Relaxed structures: TiO2

In TiO2, a fraction x of the Ti atoms was replaced by Si. Every composition used one cell of 12 atoms with 4 of these sites, and the atoms and the lattice relaxed.

Ti3SiO8 (Immm), unstable to distortion according to a learned potential, relaxed in PBEsol (VASP):
{"group": "Immm", "cell": {"a": 5.784, "b": 6.329, "c": 6.365}, "sites": [["O", "4i", 0, 0, 0.1987], ["O", "4j", 0, 0.5, 0.2946], ["O", "8n", 0.2287, 0.3116, 0], ["Si", "2d", 0, 0.5, 0], ["Ti", "2c", 0, 0, 0.5], ["Ti", "4e", 0.25, 0.5, 0.5]]}
